Crystal record: AgBaLaTeO6 (F-43m)

AgBaLaTeO6 was derived from LiBaPrTeO6 (F-43m) by replacing Pr by La, then replacing Li by Ag.

How was it computed?
Structure relaxed by r2SCAN in our DFT code. Also run on that structure: the hybrid HSE06@PBE (GPAW). Relaxed separately: PBE (our DFT code).

Computing times, on virtual CPUs of a shared Intel Xeon (Granite Rapids) server
Method | k-points | One run
r2SCAN (our DFT code) | 5×5×5 | 37 s on 1 CPU
r2SCAN (VASP) | 5×5×5 | not given
PBE (our DFT code) | 5×5×5 | 14 s on 1 CPU
r2SCAN+D4 (VASP) | 5×5×5 | not given
HSE06@PBE (GPAW) | 3×3×3 | not given
One run is the wall time to compute the 10-atom cell from scratch, at fixed geometry with those k-points, plus any analysis of its bands, orbitals and charges, which differs between methods.

A machine-learned potential finds that this structure, once disturbed, distorts and gains at least 147 meV per atom. Spin-orbit coupling is left out of the properties listed below, though the crystal holds Te.

Where are the atoms?
data_AgBaLaTeO6
_symmetry_space_group_name_H-M 'F-43m'
_symmetry_Int_Tables_number 216
_cell_length_a 8.361
_cell_length_b 8.361
_cell_length_c 8.361
_cell_angle_alpha 90
_cell_angle_beta 90
_cell_angle_gamma 90
loop_
_atom_site_label
_atom_site_fract_x
_atom_site_fract_y
_atom_site_fract_z
Ag1 0 0 0
O1 0 0 0.2707
Te1 0 0 0.5
Ba1 0.25 0.25 0.25
La1 0.25 0.25 0.75

Ag has 6 O at 2.26 Å; Te has 6 O at 1.92 Å.

What is known of its stability?
At 0 K, PBE finds it unstable, with imaginary vibration at the zone centre (down to 238i cm⁻¹).

What does the calculation predict?
Band gap (eV): r2SCAN gives 0.82, HSE06@PBE gives 2.28, PBE gives 0.18
Formation energy (eV/atom): r2SCAN gives −2.009, PBE gives −1.756
Volume per atom (Å³): r2SCAN gives 14.61, PBE gives 15.03
Harmonic-mean electron mass (m_e): r2SCAN gives 0.444
Highest TO phonon at Γ (cm⁻¹): PBE gives 632

In r2SCAN the gap is direct; the valence edge is mainly Ag d and O p; the conduction edge is mainly La f, Te s and Ag s. In VASP, r2SCAN gives a harmonic-mean electron mass of 0.405 m_e.